Relaxed structures from a DFT study of W on Ge's site in GeSe2 (I-42d)

They can include metastable forms and reference structures, such as a clean host or a free molecule. Learned potentials proposed many of the starting structures, and made any amorphous part.

A periodic cell (Ge31Se64W, charge -4), relaxed in r2SCAN+rVV10:
96
Lattice="0 -11.5864 -9.6418 -11.5864 0 -9.6418 11.5864 0 -9.6418" pbc="T T T"
Se -1.364 -10.075 -25.399
Ge -2.776 -8.681 -24.131
Se -4.2 -10.188 -22.977
Se 1.493 -10.041 -22.819
Se -1.405 -7.25 -22.848
Ge 2.931 -11.497 -21.634
Se -1.389 -10.22 -20.6
Se -7.036 -10.087 -20.646
Se -4.339 -7.229 -20.512
Se 1.453 -7.211 -20.48
Se -1.44 -4.357 -20.479
Se 4.264 -10.061 -20.303
Ge -5.672 -11.517 -19.332
Ge 5.743 -11.576 -19.229
Ge 0.063 -5.724 -19.224
Ge 5.787 -5.737 -19.141
Se -10.225 -10.266 -18.292
Se -1.405 -7.286 -18.173
Se -7.251 -7.233 -18.161
Se -4.438 -4.273 -18.244
Se -4.315 -10.059 -18.078
Se 1.401 -10.127 -18.018
Se 1.386 -4.295 -17.952
Se -1.46 -1.512 -18.026
Se 7.138 -10.188 -17.893
Se 4.33 -7.161 -17.909
Ge -11.416 -8.682 -16.969
Ge -0.061 -8.694 -16.818
Ge -5.789 -8.618 -16.828
Ge 5.751 -8.662 -16.75
Ge -0.049 -2.916 -16.434
Se -7.406 -10.161 -15.874
Se -4.206 -7.009 -15.892
Se 1.841 -1.149 -15.875
Se -1.893 -4.759 -15.774
Se -7.303 -4.364 -15.691
Se 4.285 -10.095 -15.563
Se -1.558 -10.045 -15.593
Se 1.375 -7.254 -15.597
Se -10.102 -7.224 -15.608
Se 7.25 -7.248 -15.58
Se 4.447 -4.146 -15.61
Se -4.386 -1.604 -15.615
Ge -8.639 -8.699 -14.486
Ge -3.06 -8.529 -14.484
Ge -2.989 -3.189 -14.486
Ge 3.008 -2.602 -14.518
Ge 2.813 -8.685 -14.361
Ge -8.678 -2.885 -14.431
Se -4.581 -9.973 -13.49
Se -1.442 -1.623 -13.466
Se 7.33 -4.401 -13.382
Se 1.475 -4.131 -13.424
Se 4.268 -7.137 -13.308
Se -7.199 -1.404 -13.338
Se -7.172 -7.276 -13.245
Se -10.081 -4.343 -13.2
Se 1.441 -10.161 -13.11
Se -1.555 -7.346 -13.072
Se 4.44 -1.367 -13.068
Se -4.443 -4.354 -13.007
Ge 2.83 -5.631 -12.173
Ge -2.782 -0.123 -12.185
Ge 8.682 -5.768 -12.079
Ge -8.635 -5.829 -12.036
Ge -8.591 -0.021 -11.971
Ge -2.912 -11.049 -11.897
Ge -2.95 -5.827 -11.918
Se 4.346 -4.294 -10.952
Se 1.417 -7.1 -10.94
Se -4.26 -1.434 -10.892
Se 7.241 -1.201 -10.907
Se -7.274 -4.363 -10.755
Se -1.482 -4.322 -10.813
Se 1.479 -1.395 -10.837
Se -4.372 -7.238 -10.644
Se -9.717 -1.398 -10.511
Se -1.742 -9.82 -10.153
W 11.273 -0.088 -9.828
Ge 5.734 -5.795 -9.744
Ge 0.043 -5.683 -9.627
Ge 0.005 -0.009 -9.617
Se 1.496 -4.196 -8.508
Se -7.076 -1.448 -8.538
Se -1.423 -1.414 -8.377
Se 4.285 -1.437 -8.392
Se -1.31 -7.065 -8.288
Se -4.294 -4.346 -8.337
Ge 5.733 -2.929 -7.258
Ge -0.017 -2.929 -7.172
Ge -5.618 -2.746 -7.15
Se -1.507 -4.288 -6.043
Se 1.392 -1.465 -5.929
Se -4.226 -1.399 -5.89
Ge -2.613 -2.666 -4.463
Se -0.877 -0.847 -2.399

A periodic cell (Ge15Se32W, charge -3, atomic moments summing to 0.9 μB), relaxed in r2SCAN+rVV10:
48
Lattice="-11.5864 0 0 0 -11.5864 0 -5.7932 -5.7932 9.6418" pbc="T T T"
Ge -5.784 -11.532 0.113
Ge -5.809 -5.761 0.08
Se -10.349 -10.094 0.702
Se -1.293 -1.429 0.728
Se -1.484 -7.132 1.111
Se -10.191 -4.45 1.108
Se -4.393 -10.057 1.316
Se -7.263 -7.197 1.296
Se -4.346 -4.319 1.272
Se -7.177 -1.406 1.344
Ge -11.591 -8.699 2.152
Ge -11.677 -2.876 2.16
Ge -5.885 -8.688 2.547
Ge -5.688 -2.8 2.551
Se -10.142 -13.038 3.323
Se -13.034 -10.138 3.398
Se -10.171 -7.386 3.473
Se -4.276 -7.225 3.542
Se -7.219 -4.287 3.631
Se -13.045 -4.153 3.561
Se -4.234 -12.996 3.724
Se -7.266 -10.046 3.823
Ge -14.343 -8.651 4.704
Ge -8.834 -2.885 4.686
Ge -8.751 -8.538 5.136
Ge -14.481 -14.521 5.165
Se -12.842 -7.196 5.805
Se -10.313 -4.374 5.769
Se -12.911 -12.737 5.897
Se -10.301 -10.324 5.883
Se -7.426 -13.085 5.981
Se -4.214 -9.99 6
Se -7.016 -6.708 6.605
Se -4.643 -4.979 6.636
Ge -8.853 -11.608 7.182
Ge -14.367 -11.469 7.194
Ge -8.865 -5.458 7.344
Ge -14.299 -6.113 7.387
Se -15.906 -12.984 8.226
Se -7.281 -10.151 8.245
Se -12.983 -15.981 8.425
Se -10.192 -7.118 8.432
Se -10.161 -13.035 8.565
Se -13.055 -10.064 8.594
Se -7.674 -15.667 8.779
Se -15.505 -7.495 8.841
W -5.779 -5.794 8.766
Ge -5.822 -11.593 9.465

A periodic cell (Ge15Se32W, charge +2), relaxed in HSE06:
48
Lattice="-11.5864 0 0 0 -11.5864 0 -5.7932 -5.7932 9.6418" pbc="T T T"
Ge -5.798 -11.585 0.028
Ge -5.802 -5.786 0.003
W -11.584 -0.015 0.007
Se -1.449 -7.276 1.146
Se -10.133 -4.335 1.147
Se -10.206 -10.138 1.176
Se -4.353 -10.147 1.205
Se -7.222 -7.249 1.201
Se -4.375 -4.338 1.207
Se -1.385 -1.452 1.198
Se -7.242 -1.441 1.202
Ge -5.783 -8.68 2.397
Ge -5.807 -2.894 2.401
Ge -11.654 -8.596 2.493
Ge -11.522 -3.018 2.485
Se -10.164 -13.072 3.643
Se -4.35 -13.03 3.586
Se -7.236 -10.108 3.602
Se -4.33 -7.258 3.608
Se -10.131 -7.233 3.621
Se -13.111 -4.358 3.565
Se -7.248 -4.315 3.623
Se -13 -10.11 3.669
Ge -8.662 -14.465 4.841
Ge -2.91 -14.452 4.788
Ge -8.682 -8.703 4.816
Ge -2.919 -8.693 4.835
Se -13.05 -13.055 6.016
Se -10.119 -10.132 6.019
Se -4.338 -10.144 6.033
Se -7.261 -7.209 5.989
Se -4.315 -4.376 5.966
Se -10.142 -4.294 6.049
Se -7.245 -13.041 6.06
Se -13.011 -7.289 6.051
Ge -14.367 -5.72 7.125
Ge -14.479 -11.6 7.22
Ge -8.695 -11.576 7.235
Ge -8.783 -5.85 7.154
Se -15.936 -13.024 8.426
Se -10.132 -12.996 8.445
Se -13.042 -10.169 8.424
Se -7.227 -10.149 8.426
Se -7.223 -16 8.458
Se -13.052 -15.93 8.481
Se -15.916 -7.16 8.46
Se -10.106 -7.23 8.495
Ge -5.794 -11.592 9.612

A periodic cell (Ge15Se32W, charge +1, net moment 1 μB), relaxed in HSE06:
48
Lattice="-11.5864 0 0 0 -11.5864 0 -5.7932 -5.7932 9.6418" pbc="T T T"
Ge -5.805 -11.576 0.025
Ge -5.801 -5.786 0.001
Se -10.144 -4.342 1.15
Se -10.208 -10.16 1.227
Se -4.359 -10.147 1.22
Se -7.221 -7.249 1.198
Se -1.445 -7.238 1.154
Se -4.381 -4.333 1.206
Se -7.245 -1.434 1.21
Se -1.403 -1.442 1.22
Ge -5.785 -8.677 2.408
Ge -11.623 -8.601 2.447
Ge -11.56 -2.982 2.435
Ge -5.81 -2.885 2.406
Se -10.159 -13.08 3.609
Se -4.344 -13.04 3.593
Se -13.01 -10.083 3.637
Se -7.228 -10.101 3.622
Se -4.338 -7.251 3.616
Se -10.124 -7.218 3.61
Se -13.071 -4.357 3.597
Se -7.239 -4.313 3.631
Ge -8.69 -14.474 4.827
Ge -8.7 -8.687 4.804
Ge -2.905 -8.68 4.831
Ge -2.896 -2.879 4.79
Se -13.046 -13.039 6.003
Se -7.27 -13.031 6.03
Se -10.131 -10.13 6.004
Se -4.325 -10.145 6.018
Se -13.011 -7.264 6.02
Se -7.298 -7.21 6.002
Se -4.299 -4.36 5.984
Se -10.167 -4.302 6.018
Ge -14.477 -11.597 7.212
Ge -8.7 -11.565 7.219
Ge -14.396 -5.753 7.167
Ge -8.783 -5.809 7.177
Se -7.231 -15.98 8.403
Se -15.94 -13.02 8.409
Se -10.13 -12.989 8.438
Se -13.044 -10.168 8.426
Se -7.228 -10.141 8.405
Se -15.953 -7.165 8.377
Se -13.041 -15.928 8.466
Se -10.142 -7.216 8.471
Ge -5.794 -11.583 9.601
W -5.804 -5.796 9.631

A periodic cell (Ge15Se32W), relaxed in HSE06:
48
Lattice="-11.5864 0 0 0 -11.5864 0 -5.7932 -5.7932 9.6418" pbc="T T T"
Ge -5.794 -11.573 0.028
Se -10.183 -10.174 1.247
Se -4.352 -10.154 1.244
Se -7.191 -7.256 1.203
Se -1.431 -7.209 1.196
Se -10.143 -4.346 1.171
Se -4.375 -4.335 1.214
Se -7.221 -1.429 1.239
Se -1.39 -1.43 1.243
Ge -5.768 -8.681 2.436
Ge -11.56 -8.592 2.441
Ge -11.592 -2.98 2.434
Ge -5.799 -2.892 2.432
Se -10.144 -13.092 3.594
Se -4.327 -13.054 3.614
Se -12.998 -10.057 3.627
Se -4.33 -7.24 3.632
Se -7.217 -10.092 3.653
Se -10.105 -7.178 3.658
Se -13.033 -4.383 3.666
Se -7.225 -4.319 3.658
Ge -8.701 -14.481 4.834
Ge -14.469 -8.679 4.831
Ge -8.689 -8.656 4.821
Ge -14.466 -2.901 4.813
Se -13.035 -13.027 6.002
Se -7.269 -13.024 6.018
Se -10.116 -10.122 6.007
Se -4.317 -10.132 6.029
Se -12.98 -7.252 5.968
Se -7.293 -7.208 6.04
Se -4.254 -4.362 6.038
Se -10.162 -4.307 6.024
Ge -14.476 -11.597 7.21
Ge -8.687 -11.56 7.219
Ge -14.374 -5.809 7.217
Ge -8.753 -5.77 7.228
Se -7.213 -15.95 8.428
Se -15.94 -13.008 8.416
Se -10.123 -12.987 8.435
Se -13.041 -10.17 8.431
Se -7.217 -10.137 8.406
Se -15.959 -7.178 8.387
Se -13.011 -15.922 8.466
Se -10.143 -7.211 8.473
W -5.795 -17.374 9.641
Ge -11.583 -11.576 9.641
Ge -5.792 -11.577 9.622

A periodic cell (Ge15Se32W, charge -1, net moment 1 μB), relaxed in HSE06:
48
Lattice="-11.5864 0 0 0 -11.5864 0 -5.7932 -5.7932 9.6418" pbc="T T T"
Ge -11.548 -5.82 0.022
Ge -5.728 -5.805 -0.001
Ge -5.816 -11.613 0.066
W -11.484 -0.237 0.307
Se -1.7 -1.787 0.703
Se -10.107 -9.908 1.118
Se -7.164 -7.244 1.222
Se -4.31 -4.331 1.166
Se -4.36 -10.179 1.26
Se -1.411 -7.216 1.256
Se -10.238 -4.346 1.305
Se -7.197 -1.474 1.324
Ge -11.898 -2.929 2.247
Ge -5.763 -8.689 2.451
Ge -11.524 -8.6 2.473
Ge -5.748 -2.97 2.47
Se -10.778 -12.471 2.621
Se -4.239 -13.08 3.576
Se -12.958 -10.091 3.648
Se -4.304 -7.247 3.626
Se -7.203 -10.087 3.685
Se -10.14 -7.203 3.777
Se -12.991 -4.363 3.78
Se -7.076 -4.332 3.781
Ge -8.803 -14.308 4.555
Ge -14.436 -8.666 4.829
Ge -14.497 -14.513 4.877
Ge -8.669 -8.679 4.901
Se -10.029 -10.267 6.01
Se -4.264 -10.153 6.014
Se -9.996 -4.341 6.006
Se -7.205 -13.242 6.115
Se -13.038 -13.09 6.086
Se -13.02 -7.216 6.052
Se -4.343 -4.364 6.101
Se -7.266 -7.298 6.193
Ge -8.565 -11.717 7.198
Ge -14.427 -11.576 7.257
Ge -14.44 -5.77 7.271
Ge -8.699 -5.748 7.311
Se -10.113 -13.043 8.43
Se -7.185 -10.227 8.412
Se -10.241 -7.213 8.4
Se -13.062 -15.941 8.546
Se -15.839 -13.014 8.488
Se -12.995 -10.152 8.476
Se -15.858 -7.264 8.487
Se -7.182 -16.123 8.743

A periodic cell (Ge15Se32W, charge -2), relaxed in HSE06:
48
Lattice="-11.5864 0 0 0 -11.5864 0 -5.7932 -5.7932 9.6418" pbc="T T T"
Ge -11.554 -5.814 0.002
Ge -5.816 -11.615 0.053
W -11.506 -0.229 0.339
Se -1.738 -1.766 0.735
Se -4.312 -4.324 1.141
Se -10.062 -9.953 1.221
Se -7.157 -7.256 1.216
Se -1.421 -7.179 1.25
Se -4.357 -10.189 1.264
Se -10.259 -4.342 1.287
Se -7.196 -1.472 1.327
Ge -11.953 -2.947 2.231
Ge -11.492 -8.568 2.432
Ge -5.752 -8.694 2.454
Ge -5.748 -2.975 2.465
Se -10.791 -12.513 2.623
Se -4.24 -13.105 3.59
Se -12.943 -10.065 3.61
Se -4.295 -7.245 3.62
Se -7.176 -10.074 3.719
Se -10.125 -7.174 3.785
Se -12.987 -4.403 3.821
Se -7.07 -4.351 3.765
Ge -8.803 -2.729 4.529
Ge -14.416 -8.67 4.813
Ge -8.666 -8.653 4.903
Ge -14.496 -2.965 4.885
Se -10.025 -10.264 5.991
Se -4.259 -10.151 6
Se -13.013 -7.223 6.031
Se -9.999 -4.329 5.983
Se -7.205 -13.243 6.107
Se -13.046 -13.087 6.069
Se -4.338 -4.365 6.137
Se -7.275 -7.282 6.206
Ge -8.56 -11.713 7.18
Ge -14.436 -11.584 7.246
Ge -14.452 -5.813 7.297
Ge -8.681 -5.689 7.335
Se -10.114 -13.043 8.412
Se -7.183 -10.22 8.382
Se -10.256 -7.194 8.364
Se -13.059 -15.946 8.537
Se -15.845 -13.023 8.478
Se -13.002 -10.164 8.473
Se -15.874 -7.264 8.54
Se -7.172 -16.096 8.808
Ge -11.52 -11.605 9.632

A periodic cell (Ge15Se32W, charge -3, net moment 1 μB), relaxed in HSE06:
48
Lattice="-11.5864 0 0 0 -11.5864 0 -5.7932 -5.7932 9.6418" pbc="T T T"
Ge -5.785 -5.703 0.05
Se -10.092 -10.2 0.924
Se -1.257 -1.364 0.934
Se -4.408 -10.006 1.13
Se -7.253 -7.183 1.182
Se -1.414 -7.226 1.177
Se -10.187 -4.464 1.291
Se -4.35 -4.321 1.308
Se -7.119 -1.375 1.299
Ge -11.661 -2.854 2.319
Ge -11.455 -8.665 2.363
Ge -5.877 -8.668 2.405
Ge -5.654 -2.74 2.54
Se -13.077 -10.116 3.447
Se -10.072 -13.043 3.461
Se -4.147 -12.943 3.609
Se -4.364 -7.287 3.568
Se -7.33 -10.056 3.653
Se -7.128 -4.215 3.697
Se -13.006 -4.14 3.701
Se -10.168 -7.129 3.785
Ge -2.865 -8.734 4.715
Ge -8.724 -14.434 4.794
Ge -8.721 -8.571 4.891
Ge -14.571 -14.499 5.183
Se -13.049 -7.169 5.743
Se -12.963 -12.77 5.949
Se -10.168 -4.3 5.948
Se -7.317 -12.992 6.035
Se -10.135 -10.1 6.035
Se -4.298 -10.037 6.066
Se -7.257 -7.179 6.114
Se -4.882 -5.008 6.91
Ge -14.399 -11.48 7.218
Ge -8.7 -11.523 7.251
Ge -8.731 -5.672 7.264
Ge -14.504 -6.208 7.387
Se -13.069 -16.1 8.305
Se -15.896 -12.953 8.335
Se -10.208 -7.201 8.34
Se -7.2 -10.123 8.412
Se -10.114 -12.936 8.508
Se -13.054 -10.053 8.562
Se -7.543 -15.875 8.69
Se -15.527 -7.658 8.885
W -5.52 -5.767 9.184
Ge -11.566 -17.349 9.609
Ge -5.789 -11.6 9.622

A periodic cell (Ge15Se32W, charge -4), relaxed in HSE06:
48
Lattice="-11.5864 0 0 0 -11.5864 0 -5.7932 -5.7932 9.6418" pbc="T T T"
Ge -5.721 -5.651 0.045
Ge -0.085 -5.875 0.065
Se -4.443 -9.951 0.907
Se -1.266 -1.327 0.864
Se -10.171 -10.096 1.139
Se -7.223 -7.156 1.086
Se -1.435 -7.334 1.259
Se -10.29 -4.429 1.3
Se -7.119 -1.367 1.3
Se -4.344 -4.312 1.374
Ge -5.878 -8.688 2.289
Ge -11.745 -2.825 2.352
Ge -5.642 -2.682 2.678
Ge -11.661 -8.636 2.919
Se -1.966 -10.637 3.226
Se -3.937 -12.61 3.318
Se -9.745 -6.97 3.423
Se -10.143 -13.054 3.511
Se -7.314 -4.306 3.54
Se -7.273 -10.07 3.596
Se -4.365 -7.43 3.559
Se -13.145 -4.03 3.755
Ge -2.937 -9.05 4.6
Ge -8.618 -8.487 4.761
Ge -8.786 -2.945 4.758
Ge -3.177 -14.231 5.048
Se -12.919 -7.52 5.327
Se -7.323 -13.048 5.924
Se -10.078 -10.007 5.909
Se -10.215 -4.326 6.026
Se -13.022 -12.824 6.101
Se -4.35 -10.007 6.233
Se -7.204 -7.186 6.15
Ge -8.672 -11.496 7.112
Se -4.833 -4.939 7.076
Ge -14.447 -6.35 7.198
Ge -14.441 -11.479 7.325
Ge -8.764 -5.762 7.252
Se -13.082 -16.191 8.172
Se -10.238 -7.283 8.323
Se -10.124 -12.861 8.36
Se -7.188 -10.173 8.388
Se -15.911 -12.964 8.46
Se -7.549 -15.963 8.644
Se -13.063 -10.026 8.604
Se -15.586 -7.574 8.97
W -17.008 -5.717 9.299
Ge -11.613 -5.799 9.541

A periodic cell (Ge15Se32W, charge -2, net moment 2 μB), relaxed in HSE06:
48
Lattice="-11.5864 0 0 0 -11.5864 0 -5.7932 -5.7932 9.6418" pbc="T T T"
Ge -5.812 -11.623 0.076
Ge -11.551 -5.811 0.058
W -11.495 -0.272 0.396
Se -1.792 -1.85 0.694
Se -10.11 -9.793 0.952
Se -7.166 -7.251 1.183
Se -4.296 -4.338 1.154
Se -4.342 -10.191 1.262
Se -1.41 -7.192 1.304
Se -7.199 -1.48 1.343
Se -10.276 -4.316 1.351
Ge -11.965 -2.87 2.244
Ge -5.764 -8.694 2.418
Ge -11.49 -8.642 2.43
Ge -5.738 -2.986 2.466
Se -10.796 -12.458 2.688
Se -4.25 -13.104 3.603
Se -12.969 -10.095 3.629
Se -4.325 -7.254 3.61
Se -7.219 -10.075 3.653
Se -10.144 -7.227 3.776
Se -7.043 -4.376 3.768
Se -12.973 -4.328 3.832
Ge -8.78 -2.772 4.547
Ge -14.426 -8.655 4.803
Ge -14.508 -14.52 4.924
Ge -8.665 -8.675 4.904
Se -10.021 -10.283 5.996
Se -4.281 -10.104 6.004
Se -13.005 -7.192 5.983
Se -9.976 -4.367 6.014
Se -7.182 -13.248 6.087
Se -13.06 -13.051 6.097
Se -7.261 -7.316 6.211
Se -4.336 -4.354 6.172
Ge -8.545 -11.738 7.171
Ge -14.449 -11.523 7.251
Ge -14.434 -5.813 7.3
Ge -8.678 -5.75 7.351
Se -10.108 -13.044 8.411
Se -7.178 -10.258 8.395
Se -10.281 -7.215 8.372
Se -13.038 -15.956 8.54
Se -15.804 -12.97 8.519
Se -12.971 -10.136 8.463
Se -15.863 -7.256 8.534
Se -7.162 -16.131 8.715
Ge -11.511 -11.597 9.628

A periodic cell (Ge15Se32W, charge -4, net moment 2 μB), relaxed in HSE06:
48
Lattice="-11.5864 0 0 0 -11.5864 0 -5.7932 -5.7932 9.6418" pbc="T T T"
Ge -5.702 -5.655 0.08
Se -4.459 -9.927 0.901
Se -1.235 -1.377 0.851
Se -10.21 -10.021 1.045
Se -7.227 -7.161 1.111
Se -1.457 -7.286 1.225
Se -10.28 -4.49 1.288
Se -4.332 -4.348 1.424
Se -7.052 -1.412 1.363
Ge -5.891 -8.691 2.309
Ge -11.708 -2.85 2.32
Ge -11.638 -8.727 2.644
Ge -5.573 -2.701 2.846
Se -3.794 -12.412 3.348
Se -13.509 -10.58 3.305
Se -10.146 -13.051 3.478
Se -9.912 -7.069 3.453
Se -7.423 -4.353 3.479
Se -7.293 -10.075 3.61
Se -4.36 -7.406 3.552
Se -13.151 -3.983 3.737
Ge -2.984 -8.997 4.669
Ge -8.8 -2.956 4.719
Ge -8.681 -8.531 4.777
Ge -3.139 -14.105 5.016
Se -13.087 -7.419 5.633
Se -7.327 -13.065 5.89
Se -10.113 -10.07 5.909
Se -10.244 -4.308 6.008
Se -7.245 -7.189 6.103
Se -12.952 -12.789 6.152
Se -4.371 -10.058 6.237
Se -4.803 -5.046 6.877
Ge -8.684 -11.54 7.108
Ge -8.743 -5.696 7.221
Ge -14.464 -6.336 7.302
Ge -14.408 -11.469 7.353
Se -13.042 -16.233 8.175
Se -7.218 -10.166 8.346
Se -15.913 -12.975 8.418
Se -10.114 -12.891 8.386
Se -10.147 -7.245 8.353
Se -7.529 -15.906 8.654
Se -13.066 -10.024 8.671
Se -15.492 -7.632 8.943
W -17.05 -5.713 9.18
Ge -5.88 -11.656 9.64
Ge -11.587 -5.849 9.598

A periodic cell (Ge15Se32W, charge -3, net moment 3 μB), relaxed in HSE06:
48
Lattice="-11.5864 0 0 0 -11.5864 0 -5.7932 -5.7932 9.6418" pbc="T T T"
Ge -11.535 -5.784 0.017
Ge -5.784 -5.846 0.041
Ge -5.728 -11.63 0.086
W -11.495 -0.27 0.389
Se -1.778 -1.848 0.716
Se -10.169 -9.757 0.855
Se -7.183 -7.289 1.221
Se -4.337 -4.356 1.17
Se -4.35 -10.211 1.309
Se -1.401 -7.146 1.258
Se -10.274 -4.305 1.347
Se -7.158 -1.493 1.318
Ge -11.947 -2.853 2.267
Ge -11.502 -8.617 2.389
Ge -5.739 -2.985 2.494
Ge -5.782 -8.721 2.639
Se -10.762 -12.437 2.673
Se -7.541 -10.287 3.528
Se -4.085 -7.048 3.543
Se -4.253 -13.097 3.629
Se -12.953 -10.048 3.621
Se -10.164 -7.25 3.773
Se -7.046 -4.37 3.798
Se -12.971 -4.338 3.833
Ge -8.8 -2.783 4.565
Ge -8.733 -8.801 4.849
Ge -14.372 -8.523 4.761
Ge -14.489 -14.512 4.929
Se -4.236 -10.023 5.929
Se -9.969 -4.421 5.998
Se -7.244 -13.27 6.141
Se -13.053 -13.008 6.07
Se -10.104 -10.258 6.125
Se -7.286 -7.395 6.092
Se -12.931 -7.199 6.078
Se -4.284 -4.32 6.233
Ge -8.592 -11.732 7.21
Ge -14.444 -11.461 7.207
Ge -14.381 -5.808 7.331
Ge -8.664 -5.839 7.296
Se -15.809 -12.927 8.437
Se -7.184 -10.235 8.375
Se -10.253 -7.281 8.351
Se -10.106 -13.046 8.485
Se -12.968 -10.127 8.476
Se -15.848 -7.234 8.544
Se -7.166 -16.2 8.65
Se -13.004 -15.968 8.595

A periodic cell (Ge15Se32W, charge +2), relaxed in DD-RSH-CAM:
48
Lattice="-11.5864 0 0 0 -11.5864 0 -5.7932 -5.7932 9.6418" pbc="T T T"
Ge -5.8 -11.587 0.025
W -11.584 -0.015 0.008
Se -1.442 -7.274 1.144
Se -10.213 -10.14 1.173
Se -4.362 -10.148 1.203
Se -7.211 -7.249 1.197
Se -10.143 -4.335 1.151
Se -4.387 -4.339 1.211
Se -7.235 -1.441 1.205
Se -1.377 -1.447 1.196
Ge -5.782 -8.68 2.4
Ge -5.808 -2.892 2.41
Ge -11.655 -8.6 2.49
Ge -11.524 -3.012 2.486
Se -10.162 -13.073 3.642
Se -4.346 -13.029 3.584
Se -7.239 -10.103 3.601
Se -4.332 -7.259 3.609
Se -10.138 -7.241 3.625
Se -13.107 -4.357 3.563
Se -7.247 -4.318 3.624
Se -13.002 -10.107 3.668
Ge -8.661 -14.466 4.835
Ge -2.907 -14.452 4.781
Ge -8.682 -8.701 4.818
Ge -2.919 -8.693 4.831
Se -13.062 -13.054 6.018
Se -10.116 -10.132 6.016
Se -4.332 -10.141 6.035
Se -13.02 -7.285 6.047
Se -7.261 -7.21 5.987
Se -4.304 -4.373 5.965
Se -10.13 -4.297 6.047
Se -7.258 -13.045 6.066
Ge -14.371 -5.721 7.13
Ge -14.482 -11.598 7.225
Ge -8.699 -11.574 7.237
Ge -8.776 -5.851 7.157
Se -15.936 -13.026 8.425
Se -10.13 -12.998 8.444
Se -13.043 -10.17 8.425
Se -7.226 -10.153 8.425
Se -7.219 -16.008 8.462
Se -13.052 -15.932 8.479
Se -15.92 -7.152 8.466
Se -10.104 -7.224 8.494
Ge -11.592 -11.579 9.638
Ge -5.791 -11.592 9.609

A periodic cell (Ge15Se32W, charge +1, net moment 1 μB), relaxed in DD-RSH-CAM:
48
Lattice="-11.5864 0 0 0 -11.5864 0 -5.7932 -5.7932 9.6418" pbc="T T T"
Ge -5.806 -11.576 0.019
Se -10.215 -10.163 1.234
Se -4.371 -10.147 1.219
Se -7.211 -7.249 1.198
Se -1.438 -7.238 1.154
Se -10.152 -4.343 1.152
Se -4.391 -4.333 1.207
Se -7.235 -1.434 1.21
Se -1.397 -1.439 1.226
Ge -5.784 -8.676 2.415
Ge -11.622 -8.603 2.447
Ge -11.561 -2.978 2.436
Ge -5.81 -2.886 2.413
Se -10.158 -13.081 3.609
Se -4.344 -13.039 3.592
Se -13.01 -10.08 3.637
Se -7.227 -10.102 3.623
Se -10.125 -7.222 3.607
Se -4.338 -7.249 3.618
Se -13.07 -4.354 3.594
Se -7.239 -4.315 3.633
Ge -8.689 -14.474 4.824
Ge -8.7 -8.687 4.799
Ge -2.906 -8.68 4.828
Ge -2.896 -2.878 4.784
Se -13.055 -13.04 6.003
Se -7.278 -13.03 6.031
Se -10.123 -10.129 6.003
Se -4.319 -10.146 6.018
Se -13.022 -7.264 6.023
Se -7.306 -7.211 6.002
Se -4.289 -4.359 5.984
Se -10.158 -4.303 6.018
Ge -14.477 -11.597 7.216
Ge -8.701 -11.564 7.223
Ge -14.398 -5.753 7.173
Ge -8.781 -5.808 7.181
Se -7.227 -15.985 8.398
Se -15.939 -13.019 8.41
Se -10.129 -12.99 8.438
Se -13.045 -10.169 8.426
Se -7.228 -10.142 8.406
Se -15.955 -7.163 8.371
Se -13.042 -15.927 8.466
Se -10.14 -7.215 8.471
Ge -11.594 -11.579 9.637
Ge -5.794 -11.583 9.598
W -5.804 -5.797 9.63

A periodic cell (Ge15Se32W), relaxed in DD-RSH-CAM:
48
Lattice="-11.5864 0 0 0 -11.5864 0 -5.7932 -5.7932 9.6418" pbc="T T T"
W -11.585 -11.585 0.001
Ge -5.79 -11.574 0.029
Se -4.357 -10.151 1.246
Se -7.19 -7.252 1.202
Se -1.417 -7.212 1.189
Se -10.153 -4.349 1.175
Se -4.385 -4.332 1.215
Se -7.217 -1.429 1.236
Se -10.197 -10.163 1.257
Se -1.387 -1.429 1.25
Ge -5.77 -8.676 2.435
Ge -11.564 -8.599 2.44
Ge -11.591 -2.97 2.429
Ge -5.801 -2.889 2.435
Se -10.144 -13.096 3.598
Se -4.33 -13.059 3.621
Se -12.997 -10.061 3.623
Se -4.329 -7.243 3.633
Se -7.213 -10.089 3.652
Se -10.111 -7.189 3.651
Se -13.027 -4.374 3.66
Se -7.226 -4.319 3.655
Ge -8.699 -14.482 4.832
Ge -14.463 -8.675 4.827
Ge -8.689 -8.659 4.816
Ge -14.465 -2.903 4.812
Se -13.047 -13.028 6.008
Se -7.279 -13.021 6.02
Se -10.111 -10.121 6.007
Se -4.301 -10.134 6.02
Se -12.992 -7.248 5.986
Se -7.305 -7.21 6.045
Se -4.256 -4.361 6.034
Se -10.158 -4.315 6.016
Ge -14.473 -11.592 7.22
Ge -8.687 -11.556 7.223
Ge -14.385 -5.8 7.219
Ge -8.752 -5.766 7.23
Se -7.212 -15.966 8.419
Se -15.934 -13.014 8.412
Se -10.118 -12.987 8.436
Se -13.037 -10.168 8.436
Se -7.217 -10.136 8.409
Se -15.952 -7.17 8.377
Se -13.013 -15.932 8.468
Se -10.14 -7.207 8.473
Ge -11.58 -11.578 9.639
Ge -5.787 -11.578 9.612
